Relaxed structures: RhSeSO8

Hydrostatic pressure was applied to RhSeSO8. The atoms and the lattice relaxed at each pressure.

RhSeSO8 (Cm), spin-polarized, relaxed in rev-vdW-DF2 (VASP):
{"group": "Cm", "cell": {"a": 9.01, "b": 7.213, "c": 4.698, "beta": 99.22}, "sites": [["O", "2a", 0.1333, 0.5, 0.2571], ["O", "2a", 0.1821, 0, 0.2777], ["O", "2a", 0.3182, 0.5, 0.6804], ["O", "2a", 0.3951, 0, 0.7493], ["O", "4b", 0.1066, 0.1739, 0.7786], ["O", "4b", 0.3776, 0.3379, 0.2405], ["Rh", "2a", 0.4956, 0.5, 0.9966], ["S", "2a", 0.2916, 0.5, 0.3536], ["Se", "2a", 0.2157, 0, 0.647]]}

RhSeSO8 (Cm), at 2 GPa, spin-polarized, relaxed in rev-vdW-DF2 (VASP):
{"group": "Cm", "cell": {"a": 9.239, "b": 6.481, "c": 4.696, "beta": 101.16}, "sites": [["O", "2a", 0.1412, 0.5, 0.2388], ["O", "2a", 0.1776, 0, 0.2889], ["O", "2a", 0.3224, 0.5, 0.6701], ["O", "2a", 0.3866, 0, 0.7688], ["O", "4b", 0.1036, 0.1933, 0.784], ["O", "4b", 0.381, 0.32, 0.2338], ["Rh", "2a", 0.4959, 0.5, 0.9965], ["S", "2a", 0.2968, 0.5, 0.341], ["Se", "2a", 0.2102, 0, 0.6604]]}

RhSeSO8 (Cm), at 4 GPa, spin-polarized, relaxed in rev-vdW-DF2 (VASP):
{"group": "Cm", "cell": {"a": 9.205, "b": 6.204, "c": 4.687, "beta": 101.56}, "sites": [["O", "2a", 0.1402, 0.5, 0.2368], ["O", "2a", 0.1777, 0, 0.2907], ["O", "2a", 0.3221, 0.5, 0.6689], ["O", "2a", 0.3877, 0, 0.7713], ["O", "4b", 0.1034, 0.2016, 0.7839], ["O", "4b", 0.3813, 0.3122, 0.2332], ["Rh", "2a", 0.4959, 0.5, 0.9965], ["S", "2a", 0.2967, 0.5, 0.339], ["Se", "2a", 0.2104, 0, 0.6628]]}

RhSeSO8 (Cm), at 8 GPa, spin-polarized, relaxed in rev-vdW-DF2 (VASP):
{"group": "Cm", "cell": {"a": 9.161, "b": 5.853, "c": 4.673, "beta": 102.07}, "sites": [["O", "2a", 0.139, 0.5, 0.2361], ["O", "2a", 0.1778, 0, 0.2927], ["O", "2a", 0.3218, 0.5, 0.6676], ["O", "2a", 0.3886, 0, 0.7727], ["O", "4b", 0.1029, 0.2132, 0.7831], ["O", "4b", 0.3821, 0.3016, 0.233], ["Rh", "2a", 0.4961, 0.5, 0.9966], ["S", "2a", 0.2966, 0.5, 0.3366], ["Se", "2a", 0.2102, 0, 0.6655]]}
